Relaxed structures: CdZn2HgSe4

In CdZn2HgSe4, every Se atom was replaced by S or Te. Each began in the structure of CdZn2HgSe4, and the atoms and the lattice relaxed within its symmetry.

CdZn2HgSe4 (I-4), relaxed in r2SCAN (VASP):
{"group": "I-4", "cell": {"a": 5.936, "c": 11.692}, "sites": [["Cd", "2b", 0, 0, 0.5], ["Hg", "2c", 0, 0.5, 0.25], ["Se", "8g", 0.2198, 0.7481, 0.8759], ["Zn", "2a", 0, 0, 0], ["Zn", "2d", 0, 0.5, 0.75]]}

CdZn2HgTe4 (I-4), relaxed in HSE06 (VASP):
{"group": "I-4", "cell": {"a": 6.362, "c": 12.638}, "sites": [["Cd", "2b", 0, 0, 0.5], ["Hg", "2c", 0, 0.5, 0.25], ["Te", "8g", 0.227, 0.7497, 0.8751], ["Zn", "2a", 0, 0, 0], ["Zn", "2d", 0, 0.5, 0.75]]}

CdZn2HgS4 (I-4), held on the lattice of CdZn2HgSe4, relaxed in HSE06 (VASP):
{"group": "I-4", "cell": {"a": 5.945, "c": 11.762}, "sites": [["Cd", "2b", 0, 0, 0.5], ["Hg", "2c", 0, 0.5, 0.25], ["S", "8g", 0.222, 0.7487, 0.8756], ["Zn", "2a", 0, 0, 0], ["Zn", "2d", 0, 0.5, 0.75]]}

CdZn2HgS4 (I-4), held on the lattice of CdZn2HgSe4, relaxed in PBEsol (VASP):
{"group": "I-4", "cell": {"a": 5.895, "c": 11.637}, "sites": [["Cd", "2b", 0, 0, 0.5], ["Hg", "2c", 0, 0.5, 0.25], ["S", "8g", 0.2197, 0.7481, 0.8758], ["Zn", "2a", 0, 0, 0], ["Zn", "2d", 0, 0.5, 0.75]]}

CdZn2HgS4 (I-4), held on the lattice of CdZn2HgSe4, relaxed in r2SCAN (VASP):
{"group": "I-4", "cell": {"a": 5.936, "c": 11.692}, "sites": [["Cd", "2b", 0, 0, 0.5], ["Hg", "2c", 0, 0.5, 0.25], ["S", "8g", 0.2182, 0.7477, 0.876], ["Zn", "2a", 0, 0, 0], ["Zn", "2d", 0, 0.5, 0.75]]}
